Relaxed structures: Sc3Rh2Pt

Films of Sc3Rh2Pt were cut with (110) or (101) faces. Each has the bulk's composition, and bare surfaces. Indices refer to the conventional cell of the ordered crystal (P4/mmm). On the cubic axes of the simpler crystal in which Rh and Pt aren't told apart, (110) is of the type {110} and (101) is of the type {310}. The in-plane lattice was held at the bulk's, and all atoms relaxed.

The (110) surface of Sc3Rh2Pt (P4/mmm), 9.1 Å film, relaxed in r2SCAN:
24
Lattice="9.7555 0 0 0 4.566 0 0 0 19.7972" pbc="T T F"
Sc 3.242 2.283 6.395
Sc 6.513 2.283 6.395
Sc 0 2.283 6.458
Pt 4.878 0 6.617
Rh 1.619 0 6.676
Rh 8.136 0 6.676
Sc 3.215 0 8.743
Sc 6.54 0 8.743
Rh 1.633 2.283 8.735
Pt 4.878 2.283 8.702
Rh 8.123 2.283 8.735
Sc 0 0 8.753
Sc 0 2.283 11.044
Rh 1.633 0 11.062
Pt 4.878 0 11.095
Rh 8.123 0 11.062
Sc 3.215 2.283 11.054
Sc 6.54 2.283 11.054
Rh 1.619 2.283 13.121
Rh 8.136 2.283 13.121
Pt 4.878 2.283 13.181
Sc 0 0 13.339
Sc 3.242 0 13.402
Sc 6.513 0 13.402

The (110) surface of Sc3Rh2Pt (P4/mmm), 9.1 Å film, relaxed in PBEsol:
24
Lattice="9.6813 0 0 0 4.5317 0 0 0 19.7972" pbc="T T F"
Sc 3.212 2.266 6.419
Sc 6.469 2.266 6.419
Sc 0 2.266 6.48
Pt 4.841 0 6.646
Rh 1.607 0 6.701
Rh 8.074 0 6.701
Rh 1.62 2.266 8.739
Pt 4.841 2.266 8.707
Rh 8.061 2.266 8.739
Sc 0 0 8.767
Sc 3.188 0 8.757
Sc 6.493 0 8.757
Sc 0 2.266 11.031
Sc 3.188 2.266 11.04
Sc 6.493 2.266 11.04
Rh 1.62 0 11.058
Pt 4.841 0 11.09
Rh 8.061 0 11.058
Rh 1.607 2.266 13.096
Rh 8.074 2.266 13.096
Pt 4.841 2.266 13.152
Sc 0 0 13.317
Sc 3.212 0 13.378
Sc 6.469 0 13.378

The (101) surface of Sc3Rh2Pt (P4/mmm), 9.1 Å film, relaxed in r2SCAN:
18
Lattice="10.2759 0 0 0 3.2287 0 0 0 21.1174" pbc="T T F"
Sc 6.039 0 6.638
Rh 0.959 1.614 6.777
Sc 9.322 0 7.452
Pt 4.228 1.614 7.626
Sc 2.093 0 8.417
Rh 7.228 1.614 8.453
Rh 10.253 1.614 9.532
Sc 5.196 0 9.628
Sc 8.247 0 10.559
Pt 3.109 1.614 10.559
Sc 1.022 0 11.49
Rh 6.241 1.614 11.586
Sc 4.125 0 12.701
Rh 9.266 1.614 12.664
Pt 1.99 1.614 13.491
Sc 7.172 0 13.665
Rh 5.259 1.614 14.34
Sc 0.179 0 14.479

The (101) surface of Sc3Rh2Pt (P4/mmm), 9.1 Å film, relaxed in PBEsol:
18
Lattice="10.1978 0 0 0 3.2044 0 0 0 21.1174" pbc="T T F"
Sc 6.012 0 6.657
Rh 0.977 1.602 6.812
Sc 9.261 0 7.466
Pt 4.195 1.602 7.633
Sc 2.078 0 8.45
Rh 7.175 1.602 8.472
Rh 10.173 1.602 9.538
Sc 5.163 0 9.623
Sc 8.184 0 10.559
Pt 3.085 1.602 10.559
Sc 1.007 0 11.494
Rh 6.196 1.602 11.579
Rh 9.194 1.602 12.646
Sc 4.093 0 12.667
Pt 1.975 1.602 13.484
Sc 7.108 0 13.651
Rh 5.194 1.602 14.305
Sc 0.159 0 14.461
